Relaxed structures: MgNi2O3

Films of MgNi2O3 with (10-10) faces were cut to different thicknesses. Each has the bulk's composition, and bare surfaces. Indices refer to the conventional cell of the ordered crystal (P-3m1). On the cubic axes of the simpler crystal in which Mg and Ni aren't told apart, (10-10) is of the type {211}. The in-plane lattice was held at the bulk's, and all atoms relaxed.

MgNi2O3 (P-3m1), spin-polarized, relaxed in PBEsol (Quantum ESPRESSO):
{"group": "P-3m1", "cell": {"a": 2.958, "c": 7.002}, "sites": [["Mg", "1a", 0, 0, 0], ["Ni", "2d", "1/3", "2/3", 0.3369], ["O", "1b", 0, 0, 0.5], ["O", "2d", "1/3", "2/3", 0.8306]]}

The (10-10) surface of MgNi2O3 (P-3m1), 5.1 Å film, spin-polarized, relaxed in PBEsol (Quantum ESPRESSO):
12
Lattice="2.9591 0 0 0 6.9992 0 0 0 17.2883" pbc="T T F"
Ni 0 2.567 6.785
O 0 5.709 6.767
Mg 1.48 6.832 7.278
O 1.48 3.493 7.511
O 0 1.137 8.046
Ni 0 4.674 8.244
Ni 1.48 2.326 9.044
O 1.48 5.862 9.242
O 0 3.506 9.777
Mg 0 0.167 10.011
O 1.48 1.29 10.521
Ni 1.48 4.432 10.503

The (10-10) surface of MgNi2O3 (P-3m1), 7.7 Å film, spin-polarized, relaxed in PBEsol (Quantum ESPRESSO) (doubtful):
18
Lattice="2.9591 0 0 0 6.9992 0 0 0 19.8613" pbc="T T F"
O 0 5.732 6.693
Ni 0 2.619 6.761
Mg 1.48 6.84 7.213
O 1.48 3.497 7.518
O 0 1.173 8.094
Ni 0 4.679 8.211
Ni 1.48 2.279 9.082
O 1.48 5.834 9.114
Mg 0 0 9.931
O 0 3.5 9.931
O 1.48 1.165 10.747
Ni 1.48 4.72 10.78
Ni 0 2.32 11.651
O 0 5.827 11.767
O 1.48 3.502 12.343
Mg 1.48 0.159 12.648
Ni 0 4.38 13.1
O 0 1.267 13.168

The (10-10) surface of MgNi2O3 (P-3m1), 10.3 Å film, spin-polarized, relaxed in PBEsol (Quantum ESPRESSO):
24
Lattice="2.9591 0 0 0 6.9992 0 0 0 22.4342" pbc="T T F"
O 0 5.694 6.718
Ni 0 2.524 6.771
Mg 1.48 6.811 7.216
O 1.48 3.502 7.495
O 0 1.143 8.118
Ni 0 4.648 8.219
Ni 1.48 2.266 9.075
O 1.48 5.804 9.11
O 0 3.539 9.898
Mg 0 6.981 9.9
O 1.48 1.16 10.77
Ni 1.48 4.667 10.811
Ni 0 2.332 11.623
O 0 5.839 11.664
Mg 1.48 0.018 12.534
O 1.48 3.46 12.536
O 0 1.195 13.324
Ni 0 4.733 13.359
Ni 1.48 2.351 14.215
O 1.48 5.856 14.317
O 0 3.497 14.939
Mg 0 0.188 15.218
O 1.48 1.305 15.716
Ni 1.48 4.475 15.663
